Relaxed structures: Pt2Se3Te

Sheets with different numbers of layers were taken from layered Pt2Se3Te, stacked as in the bulk. Each sheet stands free in vacuum, and its atoms and in-plane lattice relaxed.

Pt2Se3Te (Pm), relaxed in r2SCAN+D3(BJ):
{"group": "Pm", "cell": {"a": 8.395, "b": 3.816, "c": 8.429, "beta": 103.41}, "sites": [["Pt", "1a", 0.5021, 0, 0.5052], ["Pt", "1a", 0.9934, 0, 0.9909], ["Pt", "1b", 0.2465, 0.5, 0.7555], ["Pt", "1b", 0.7498, 0.5, 0.2412], ["Se", "1a", 0.0399, 0, 0.7057], ["Se", "1a", 0.5447, 0, 0.2126], ["Se", "1a", 0.953, 0, 0.2762], ["Se", "1b", 0.197, 0.5, 0.0389], ["Se", "1b", 0.2928, 0.5, 0.4686], ["Se", "1b", 0.7899, 0.5, 0.9484], ["Te", "1a", 0.4676, 0, 0.8095], ["Te", "1b", 0.7233, 0.5, 0.5472]]}

Pt2Se3Te (Pm), relaxed in rVV10:
{"group": "Pm", "cell": {"a": 8.52, "b": 3.909, "c": 8.567, "beta": 104.73}, "sites": [["Pt", "1a", 0.4965, 0, 0.4999], ["Pt", "1a", 0.9986, 0, 0.996], ["Pt", "1b", 0.2446, 0.5, 0.7533], ["Pt", "1b", 0.7519, 0.5, 0.2432], ["Se", "1a", 0.0364, 0, 0.7066], ["Se", "1a", 0.543, 0, 0.2074], ["Se", "1a", 0.9586, 0, 0.2836], ["Se", "1b", 0.2049, 0.5, 0.0426], ["Se", "1b", 0.2848, 0.5, 0.4615], ["Se", "1b", 0.7929, 0.5, 0.9518], ["Te", "1a", 0.4675, 0, 0.8067], ["Te", "1b", 0.7202, 0.5, 0.5476]]}

A sheet of Pt2Se3Te (Pm), 1 layer, relaxed in r2SCAN+D3(BJ):
12
Lattice="13.0004 0 0 0 3.7563 0 0 0 15.7701" pbc="T T F"
Se 2.172 0 6.421
Se 11.922 1.878 6.405
Se 8.662 0 6.586
Se 5.411 1.878 6.603
Pt 12.998 0 7.705
Pt 3.189 1.878 7.81
Pt 9.81 1.878 7.828
Pt 6.502 0 7.939
Se 1.011 1.878 9.023
Se 10.917 0 9.071
Te 4.243 0 9.32
Te 7.665 1.878 9.37

A sheet of Pt2Se3Te (Pm), 1 layer, relaxed in rVV10:
12
Lattice="13.2586 -0.0002 0 0 3.8302 0 0 0 15.7701" pbc="T T F"
Se 2.217 0 6.396
Se 12.157 1.915 6.378
Se 8.831 0 6.558
Se 5.52 1.915 6.578
Pt 13.256 0 7.703
Pt 3.255 1.915 7.81
Pt 10.002 1.915 7.826
Pt 6.631 0 7.939
Se 1.033 1.915 9.048
Se 11.132 0 9.094
Te 4.33 0 9.351
Te 7.817 1.915 9.399

A sheet of Pt2Se3Te (Pm), 2 layers, relaxed in r2SCAN+D3(BJ):
24
Lattice="13.0655 0 0 0 3.7777 0 0 0 20.9867" pbc="T T F"
Se 2.158 0 6.298
Se 11.994 1.889 6.301
Se 8.717 0 6.465
Se 5.415 1.889 6.458
Pt 13.059 0 7.602
Pt 3.188 1.889 7.676
Pt 9.864 1.889 7.711
Pt 6.524 0 7.791
Se 10.968 0 8.948
Se 1.014 1.889 8.903
Te 4.255 0 9.142
Te 7.688 1.889 9.187
Se 8.736 0 11.837
Se 5.449 1.889 11.755
Se 2.111 0 11.906
Se 11.93 1.889 11.982
Pt 6.518 0 13.042
Pt 3.289 1.889 13.115
Pt 9.728 1.889 13.209
Pt 13.036 0 13.286
Se 4.399 0 14.358
Se 7.515 1.889 14.385
Te 10.791 0 14.717
Te 1.16 1.889 14.686

A sheet of Pt2Se3Te (Pm), 2 layers, relaxed in rVV10:
24
Lattice="13.3627 0 0 0 3.8636 0 0 0 20.9867" pbc="T T F"
Se 2.185 0 6.331
Se 12.275 1.932 6.349
Se 5.518 1.932 6.443
Se 8.929 0 6.464
Pt 13.353 0 7.68
Pt 3.252 1.932 7.716
Pt 6.664 0 7.791
Pt 10.086 1.932 7.755
Se 11.201 0 9.033
Se 1.045 1.932 9.001
Te 4.362 0 9.186
Te 7.842 1.932 9.215
Se 5.577 1.932 11.725
Se 2.178 0 11.838
Se 8.926 0 11.773
Se 12.207 1.932 11.883
Pt 6.675 0 13.028
Pt 3.364 1.932 13.088
Pt 13.335 0 13.215
Pt 9.961 1.932 13.152
Se 4.498 0 14.365
Se 7.711 1.932 14.386
Te 11.05 0 14.681
Te 1.169 1.932 14.659

A sheet of Pt2Se3Te (Pm), 3 layers, relaxed in r2SCAN+D3(BJ):
36
Lattice="13.107 0 0 0 3.7917 0 0 0 26.2033" pbc="T T F"
Se 2.162 0 6.319
Se 12.041 1.896 6.324
Se 8.755 0 6.472
Se 5.425 1.896 6.462
Pt 13.104 0 7.623
Pt 3.196 1.896 7.688
Pt 9.9 1.896 7.721
Pt 6.544 0 7.785
Se 1.022 1.896 8.916
Se 11 0 8.952
Te 4.277 0 9.134
Te 7.707 1.896 9.169
Se 5.466 1.896 11.641
Se 8.73 0 11.684
Se 2.13 0 11.78
Se 11.944 1.896 11.814
Pt 6.528 0 12.922
Pt 3.298 1.896 12.997
Pt 9.737 1.896 13.046
Pt 13.06 0 13.122
Se 4.411 0 14.239
Se 7.537 1.896 14.25
Te 10.804 0 14.515
Te 1.131 1.896 14.501
Se 12.003 1.896 16.989
Se 2.188 0 17.073
Se 8.649 0 17.131
Se 5.383 1.896 17.206
Pt 13.073 0 18.272
Pt 9.826 1.896 18.333
Pt 3.184 1.896 18.436
Pt 6.495 0 18.5
Se 10.94 0 19.574
Se 0.963 1.896 19.614
Te 4.25 0 19.938
Te 7.686 1.896 19.895

A sheet of Pt2Se3Te (Pm), 3 layers, relaxed in rVV10:
36
Lattice="13.426 0 0 0 3.8782 0 0 0 26.2033" pbc="T T F"
Se 2.174 0 6.367
Se 5.516 1.939 6.445
Se 12.334 1.939 6.379
Se 8.969 0 6.459
Pt 13.406 0 7.713
Pt 3.252 1.939 7.737
Pt 6.68 0 7.772
Pt 10.124 1.939 7.754
Se 11.228 0 9.035
Se 1.041 1.939 9.028
Te 4.386 0 9.181
Te 7.862 1.939 9.181
Se 2.219 0 11.738
Se 8.912 0 11.678
Se 5.612 1.939 11.684
Se 12.225 1.939 11.724
Pt 6.694 0 12.991
Pt 3.386 1.939 13.019
Pt 9.979 1.939 13.029
Pt 13.377 0 13.052
Se 4.505 0 14.318
Se 7.756 1.939 14.33
Te 11.096 0 14.499
Te 1.132 1.939 14.479
Se 2.231 0 17
Se 12.304 1.939 16.973
Se 8.895 0 17.068
Se 5.532 1.939 17.092
Pt 13.408 0 18.266
Pt 10.077 1.939 18.319
Pt 6.665 0 18.417
Pt 3.281 1.939 18.362
Se 11.215 0 19.595
Se 1.031 1.939 19.611
Te 4.378 0 19.881
Te 7.858 1.939 19.864
